Relaxed structures: Si5C4Ge

In Si5C4Ge, every Si atom was replaced by Sn or Pb. Each began in the structure of Si5C4Ge, and the atoms and the lattice relaxed within its symmetry.

Si5C4Ge (R3m), unstable to distortion according to a learned potential, relaxed in PBEsol (VASP):
{"group": "R3m", "cell": {"a": 3.053, "c": 44.496}, "sites": [["C", "3a", 0, 0, 0.0151], ["C", "3a", 0, 0, 0.185], ["C", "3a", 0, 0, 0.4051], ["C", "3a", 0, 0, 0.7952], ["Ge", "3a", 0, 0, 0.6113], ["Si", "3a", 0, 0, 0.0576], ["Si", "3a", 0, 0, 0.228], ["Si", "3a", 0, 0, 0.4476], ["Si", "3a", 0, 0, 0.6674], ["Si", "3a", 0, 0, 0.8377]]}
